Relaxed structures: Li2HfWO6

A uniaxial stress strained Li2HfWO6 along [001]. Positive strain is tensile. Indices refer to the conventional cell of the ordered crystal (C2). The atoms and the rest of the lattice relaxed, so that the only stress is the imposed one.

Li2HfWO6 (C2), -1.6% uniaxial strain along [001], relaxed in PBE (VASP):
{"group": "C2", "cell": {"a": 5.117, "b": 9.789, "c": 5.048, "beta": 101.62}, "sites": [["Hf", "2a", 0, 0.1528, 0], ["Li", "2b", 0, 0.3484, 0.5], ["Li", "2b", 0, 0.6786, 0.5], ["O", "4c", 0.1926, 0.9853, 0.2066], ["O", "4c", 0.237, 0.7078, 0.2366], ["O", "4c", 0.2437, 0.7975, 0.7671], ["W", "2a", 0, 0.8389, 0]]}

Li2HfWO6 (C2), -0.8% uniaxial strain along [001], relaxed in PBE (VASP):
{"group": "C2", "cell": {"a": 5.118, "b": 9.789, "c": 5.089, "beta": 101.5}, "sites": [["Hf", "2a", 0, 0.1529, 0], ["Li", "2b", 0, 0.3462, 0.5], ["Li", "2b", 0, 0.6805, 0.5], ["O", "4c", 0.1916, 0.9853, 0.2048], ["O", "4c", 0.2376, 0.7084, 0.2358], ["O", "4c", 0.2433, 0.7971, 0.7682], ["W", "2a", 0, 0.8389, 0]]}

Li2HfWO6 (C2), +0.8% uniaxial strain along [001], relaxed in PBE (VASP):
{"group": "C2", "cell": {"a": 5.122, "b": 9.789, "c": 5.171, "beta": 101.28}, "sites": [["Hf", "2a", 0, 0.1531, 0], ["Li", "2b", 0, 0.3422, 0.5], ["Li", "2b", 0, 0.6845, 0.5], ["O", "4c", 0.1894, 0.9852, 0.2013], ["O", "4c", 0.2389, 0.7094, 0.234], ["O", "4c", 0.2424, 0.796, 0.7703], ["W", "2a", 0, 0.8389, 0]]}

Li2HfWO6 (C2), +1.6% uniaxial strain along [001], relaxed in PBE (VASP):
{"group": "C2", "cell": {"a": 5.125, "b": 9.788, "c": 5.212, "beta": 101.19}, "sites": [["Hf", "2a", 0, 0.1533, 0], ["Li", "2b", 0, 0.3401, 0.5], ["Li", "2b", 0, 0.6862, 0.5], ["O", "4c", 0.1883, 0.9852, 0.1996], ["O", "4c", 0.2396, 0.71, 0.2331], ["O", "4c", 0.2418, 0.7956, 0.7714], ["W", "2a", 0, 0.8389, 0]]}

Li2HfWO6 (C2), +1.6% uniaxial strain along [001], other dimensions held, relaxed in PBE (VASP):
{"group": "C2", "cell": {"a": 5.123, "b": 9.79, "c": 5.212, "beta": 101.55}, "sites": [["Hf", "2a", 0, 0.1533, 0], ["Li", "2b", 0, 0.3409, 0.5], ["Li", "2b", 0, 0.6855, 0.5], ["O", "4c", 0.1896, 0.9852, 0.2002], ["O", "4c", 0.2406, 0.7099, 0.2333], ["O", "4c", 0.2408, 0.7957, 0.7714], ["W", "2a", 0, 0.8388, 0]]}
